Relaxed structures: VReS4

The amount of Sb in VReS4 was varied, by putting it in place of one S atom (next to 3 Re) in cells of 24 and 6 atoms. In each cell the atoms and the lattice relaxed.

Sb substituting for S (next to 3 Re) in VReS4 (P-6m2), 6.25% Sb, relaxed in PBE+D3(BJ) (VASP):
{"group": "P3m1", "cell": {"a": 6.259, "c": 11.697}, "sites": [["Re", "1b", "1/3", "2/3", 0.5039], ["Re", "3d", 0.353, 0.1765, 0.5076], ["S", "1a", 0, 0, 0.628], ["S", "1b", "1/3", "2/3", 0.1263], ["S", "1b", "1/3", "2/3", 0.8732], ["S", "3d", 0.0031, 0.5016, 0.3681], ["S", "3d", 0.0081, 0.504, 0.6421], ["S", "3d", 0.3337, 0.1668, 0.1238], ["S", "3d", 0.3342, 0.1671, 0.8729], ["Sb", "1a", 0, 0, 0.3293], ["V", "1a", 0, 0, 0.9978], ["V", "3d", 0.0025, 0.5013, 0.9994]]}

Sb substituting for S (next to 3 Re) in VReS4 (P-6m2), 25% Sb, spin-polarized, relaxed in PBE+D3(BJ) (VASP):
6
Lattice="3.1602 0 0 -1.5801 2.7368 0 0 0 12.284" pbc="T T T"
S 0 1.825 1.412
Sb 1.58 0.912 4.296
Re 0 1.825 6.408
S 1.58 0.912 7.893
S 0 1.825 10.758
V 1.58 0.912 12.227
